Relaxed structures: B3N2P

In B3N2P, every P atom was replaced by As or Sb. Each began in the structure of B3N2P, and the atoms and the lattice relaxed within its symmetry.

B3N2P (P-6m2), unstable to distortion according to a learned potential, relaxed in r2SCAN+rVV10 (VASP):
{"group": "P-6m2", "cell": {"a": 2.785, "c": 20.369}, "sites": [["B", "1b", 0, 0, 0.5], ["B", "1e", "2/3", "1/3", 0], ["B", "2g", 0, 0, 0.1659], ["B", "2i", "2/3", "1/3", 0.3234], ["N", "2g", 0, 0, 0.3234], ["N", "2h", "1/3", "2/3", 0.166], ["P", "1a", 0, 0, 0], ["P", "1d", "1/3", "2/3", 0.5]]}

B3N2P (P-6m2), unstable to distortion according to a learned potential, relaxed in rev-vdW-DF2 (VASP):
{"group": "P-6m2", "cell": {"a": 2.796, "c": 20.187}, "sites": [["B", "1b", 0, 0, 0.5], ["B", "1e", "2/3", "1/3", 0], ["B", "2g", 0, 0, 0.1644], ["B", "2i", "2/3", "1/3", 0.3233], ["N", "2g", 0, 0, 0.3232], ["N", "2h", "1/3", "2/3", 0.1646], ["P", "1a", 0, 0, 0], ["P", "1d", "1/3", "2/3", 0.5]]}

B3N2P (P-6m2), unstable to distortion according to a learned potential, relaxed in LDA (GPAW):
{"group": "P-6m2", "cell": {"a": 2.771, "c": 19.859}, "sites": [["B", "1b", 0, 0, 0.5], ["B", "1e", "2/3", "1/3", 0], ["B", "2g", 0, 0, 0.1634], ["B", "2i", "2/3", "1/3", 0.3205], ["N", "2g", 0, 0, 0.3205], ["N", "2h", "1/3", "2/3", 0.1635], ["P", "1a", 0, 0, 0], ["P", "1d", "1/3", "2/3", 0.5]]}

B3N2As (P-6m2), unstable to distortion according to a learned potential, relaxed in r2SCAN+rVV10 (VASP) (doubtful: two programs disagree under rev-vdW-DF2):
{"group": "P-6m2", "cell": {"a": 2.887, "c": 20.437}, "sites": [["As", "1a", 0, 0, 0], ["As", "1d", "1/3", "2/3", 0.5], ["B", "1b", 0, 0, 0.5], ["B", "1e", "2/3", "1/3", 0], ["B", "2g", 0, 0, 0.1663], ["B", "2i", "2/3", "1/3", 0.3216], ["N", "2g", 0, 0, 0.3215], ["N", "2h", "1/3", "2/3", 0.1664]]}

B3N2As (P-6m2), unstable to distortion according to a learned potential, relaxed in rev-vdW-DF2 (VASP) (doubtful: two programs disagree under rev-vdW-DF2):
{"group": "P-6m2", "cell": {"a": 2.901, "c": 20.281}, "sites": [["As", "1a", 0, 0, 0], ["As", "1d", "1/3", "2/3", 0.5], ["B", "1b", 0, 0, 0.5], ["B", "1e", "2/3", "1/3", 0], ["B", "2g", 0, 0, 0.165], ["B", "2i", "2/3", "1/3", 0.3212], ["N", "2g", 0, 0, 0.3212], ["N", "2h", "1/3", "2/3", 0.1651]]}

B3N2As (P-6m2), unstable to distortion according to a learned potential, relaxed in LDA (GPAW):
{"group": "P-6m2", "cell": {"a": 2.87, "c": 19.853}, "sites": [["As", "1a", 0, 0, 0], ["As", "1d", "1/3", "2/3", 0.5], ["B", "1b", 0, 0, 0.5], ["B", "1e", "2/3", "1/3", 0], ["B", "2g", 0, 0, 0.1644], ["B", "2i", "2/3", "1/3", 0.3187], ["N", "2g", 0, 0, 0.3187], ["N", "2h", "1/3", "2/3", 0.1645]]}

B3N2Sb (P-6m2), unstable to distortion according to a learned potential, relaxed in r2SCAN+rVV10 (VASP) (doubtful: two programs disagree under rev-vdW-DF2):
{"group": "P-6m2", "cell": {"a": 3.12, "c": 20.424}, "sites": [["B", "1b", 0, 0, 0.5], ["B", "1e", "2/3", "1/3", 0], ["B", "2g", 0, 0, 0.1681], ["B", "2i", "2/3", "1/3", 0.3149], ["N", "2g", 0, 0, 0.3147], ["N", "2h", "1/3", "2/3", 0.1679], ["Sb", "1a", 0, 0, 0], ["Sb", "1d", "1/3", "2/3", 0.5]]}

B3N2Sb (P-6m2), unstable to distortion according to a learned potential, relaxed in rev-vdW-DF2 (VASP) (doubtful: two programs disagree under rev-vdW-DF2):
{"group": "P-6m2", "cell": {"a": 3.138, "c": 20.167}, "sites": [["B", "1b", 0, 0, 0.5], ["B", "1e", "2/3", "1/3", 0], ["B", "2g", 0, 0, 0.1665], ["B", "2i", "2/3", "1/3", 0.3144], ["N", "2g", 0, 0, 0.3142], ["N", "2h", "1/3", "2/3", 0.1664], ["Sb", "1a", 0, 0, 0], ["Sb", "1d", "1/3", "2/3", 0.5]]}

B3N2Sb (P-6m2), unstable to distortion according to a learned potential, relaxed in LDA (GPAW):
{"group": "P-6m2", "cell": {"a": 3.076, "c": 19.563}, "sites": [["B", "1b", 0, 0, 0.5], ["B", "1e", "2/3", "1/3", 0], ["B", "2g", 0, 0, 0.1675], ["B", "2i", "2/3", "1/3", 0.3123], ["N", "2g", 0, 0, 0.3121], ["N", "2h", "1/3", "2/3", 0.167], ["Sb", "1a", 0, 0, 0], ["Sb", "1d", "1/3", "2/3", 0.5]]}

B3N2As (P-6m2), held on the lattice of B3N2P, relaxed in r2SCAN+rVV10 (VASP):
{"group": "P-6m2", "cell": {"a": 2.785, "c": 20.373}, "sites": [["As", "1a", 0, 0, 0], ["As", "1d", "1/3", "2/3", 0.5], ["B", "1b", 0, 0, 0.5], ["B", "1e", "2/3", "1/3", 0], ["B", "2g", 0, 0, 0.1662], ["B", "2i", "2/3", "1/3", 0.3225], ["N", "2g", 0, 0, 0.3224], ["N", "2h", "1/3", "2/3", 0.1663]]}

B3N2As (P-6m2), held on the lattice of B3N2P, relaxed in rev-vdW-DF2 (VASP):
{"group": "P-6m2", "cell": {"a": 2.796, "c": 20.194}, "sites": [["As", "1a", 0, 0, 0], ["As", "1d", "1/3", "2/3", 0.5], ["B", "1b", 0, 0, 0.5], ["B", "1e", "2/3", "1/3", 0], ["B", "2g", 0, 0, 0.1651], ["B", "2i", "2/3", "1/3", 0.3224], ["N", "2g", 0, 0, 0.3223], ["N", "2h", "1/3", "2/3", 0.1652]]}

B3N2As (P-6m2), held on the lattice of B3N2P, relaxed in LDA (GPAW):
{"group": "P-6m2", "cell": {"a": 2.771, "c": 19.846}, "sites": [["As", "1a", 0, 0, 0], ["As", "1d", "1/3", "2/3", 0.5], ["B", "1b", 0, 0, 0.5], ["B", "1e", "2/3", "1/3", 0], ["B", "2g", 0, 0, 0.1644], ["B", "2i", "2/3", "1/3", 0.3202], ["N", "2g", 0, 0, 0.3202], ["N", "2h", "1/3", "2/3", 0.1645]]}
